Relaxed structures: InAs

In InAs, a fraction x of the As atoms was replaced by Sb. Every composition used one cell of 8 atoms with 4 of these sites, and the atoms and the lattice relaxed.

In2SbAs (P-4m2), relaxed in LDA (GPAW):
{"group": "P-4m2", "cell": {"a": 4.4, "c": 6.24}, "sites": [["As", "1c", 0.5, 0.5, 0.5], ["In", "2g", 0, 0.5, 0.7336], ["Sb", "1a", 0, 0, 0]]}
